Crystal record: KLaRu2O6 (Imm2)

This crystal was modelled from NaLaRu2O6 (Imm2; itself made from SrRuO3 by substitution) by replacing Na by K.

Method
r2SCAN: meta-GGA DFT (VASP), gave the structure
HSE06: hybrid DFT (VASP), at the r2SCAN geometry

Computing times, on virtual CPUs of a shared Intel Xeon server
Method | k-points | One run
r2SCAN (VASP) | 8×8×8 | 2.9 min on 16 CPUs
TPSS (VASP) | 8×8×8 | 10 min on 8 CPUs
HSE06 (VASP) | 4×4×4 | 37 min on 16 CPUs
One run is the wall time to compute the 10-atom cell from scratch, at fixed geometry with those k-points, plus any analysis of its bands, orbitals and charges, which differs between methods.

r2SCAN tends to overstate a metal's moments. The density of states is a broadened average over interpolated bands, and can be 20% or more from the value at the Fermi level itself. Bulk KLaRu2O6 was computed with parallel spins. At its relaxed geometry under PBEsol, one antiparallel start ends about 35 meV per magnetic atom higher, and no other order was tried. That test may not hold for r2SCAN, which finds much larger moments. A review of the runs doubts the spin moment per atom from HSE06 (VASP), as a missing or small moment may come from starting with too little spin, or none. A review of the runs doubts the spin moment per atom and band gap from HSE06 (VASP), as the run may have ended in a false, metastable or unconverged electronic or spin state.

Properties
Property | r2SCAN | HSE06
Formation energy (eV/atom) | −1.964 | n/a
Spin moment per atom (μB) | 0.40 | 0.00
Volume per atom (Å³) | 12.15 | n/a
Density of states at E_F (states/eV per atom) | 0.26 | n/a

It has no band gap in r2SCAN, and the states at the Fermi level are mainly Ru d and O p. PBEsol in the program VASP disagrees on the density of states at E_F, giving 0.58 states/eV per atom. Local-orbital optB88-vdW in the program SIESTA disagrees on the density of states at E_F, giving 0.53 states/eV per atom.

Stability
At 0 K, the machine-learned potential MACE-MPA-0 finds it unstable, with imaginary vibration at the zone centre (down to 58i cm⁻¹).

Structure
The crystal is orthorhombic (Imm2). Its primitive cell in JSON:
{"lattice_angstrom": [[-2.773, 3.9066, 2.8046], [2.773, -3.9066, 2.8046], [2.773, 3.9066, -2.8046]], "species": ["O", "O", "O", "O", "O", "O", "K", "Ru", "Ru", "La"], "fractional": [[0.025, 0.9999, 0.5461], [0.5787, 0.5787, 0.0], [0.4539, 0.4789, 0.4539], [0.025, 0.4789, 0.0251], [0.9506, 0.4506, 0.5], [0.4539, 0.9999, 0.9749], [0.5003, 0.0003, 0.5], [0.251, 0.5015, 0.7496], [0.7519, 0.5015, 0.2504], [0.0098, 0.0098, 0.0]]}